Relaxed structures: Cu2O

Films of Cu2O with (111) faces were cut to different thicknesses. Each has the bulk's composition, and bare surfaces. The in-plane lattice was held at the bulk's, and all atoms relaxed.

The (111) surface of Cu2O (Pn-3m), 7.4 Å film, relaxed in PBE (GPAW):
18
Lattice="6.1114 0 0 -3.0557 5.2926 0 0 0 19.1972" pbc="T T F"
O 3.056 1.764 6.448
Cu 0 3.528 7.088
Cu 1.578 0.911 7.162
Cu 4.533 0.911 7.162
Cu 3.056 3.471 7.162
O 0 0 7.69
O 0 3.528 8.993
Cu 0 0 9.599
Cu 3.056 0 9.599
Cu -1.528 2.646 9.599
Cu 1.528 2.646 9.599
O 3.056 1.764 10.205
O 0 0 11.508
Cu 0 1.822 12.035
Cu -1.478 4.382 12.035
Cu 1.478 4.382 12.035
Cu 3.056 1.764 12.109
O 0 3.528 12.749
